Hf3Ti3Au2 (Pmma)

Hf3Ti3Au2 was modelled from Zr3Au (P4/mmm) by replacing Zr by Hf, then making a 2 + 2 superlattice of Hf and Ti (110) planes.

Method
We optimised the atoms and lattice with plane-wave r2SCAN in VASP, keeping the symmetry. For comparison we relaxed it with PBEsol (VASP) and the machine-learned potential PET-OMat-S.

Computing times, on virtual CPUs of a shared Intel Xeon server
Method | k-points | One run
r2SCAN (VASP) | 8×4×4 | not given
r2SCAN (GPAW) | 8×4×4 | 13 min on 8 CPUs
PBEsol (VASP) | 8×4×4 | not given
MGGAC (VASP) | 8×4×4 | not given
PET-OMat-S | n/a | under 1 s on 1 CPU
One run is the wall time to compute the 16-atom cell from scratch, at fixed geometry with those k-points, plus any analysis of its bands, orbitals and charges, which differs between methods.

The density of states is a broadened average over interpolated bands, and can be 20% or more from the value at the Fermi level itself.

Structure
The crystal is orthorhombic (Pmma). Its primitive cell in POSCAR format:
Hf3Ti3Au2
1.0
0 -4.3684 0
-7.9945 0 0
0 0 -8.6371
Ti Hf Au
6 6 4
Direct
0 0 0.9917
0.5 0 0.7583
0.5 0.2526 0.992
0 0.2526 0.758
0.5 0.7474 0.992
0 0.7474 0.758
0 0 0.5083
0.5 0 0.2417
0.5 0.2622 0.5075
0 0.2622 0.2425
0.5 0.7378 0.5075
0 0.7378 0.2425
0 0.5 0.9907
0 0.5 0.5121
0.5 0.5 0.2379
0.5 0.5 0.7593

Properties
Property | Method and value
Formation energy (eV/atom) | r2SCAN gives −0.266, PBEsol gives −0.268, PET-OMat-S gives −0.260
Volume per atom (Å³) | r2SCAN gives 18.85, PBEsol gives 18.28, PET-OMat-S gives 19.08
Bulk modulus (GPa) | PET-OMat-S gives 117
Density of states within 0.4 eV of E_F (states/eV per atom) | r2SCAN gives 0.90, PBEsol gives 0.91

It has no band gap in r2SCAN, and the states at the Fermi level are mainly Ti d and Hf d.

Stability
At 0 K, PET-OMat-S finds no imaginary vibration in a supercell of 32 atoms.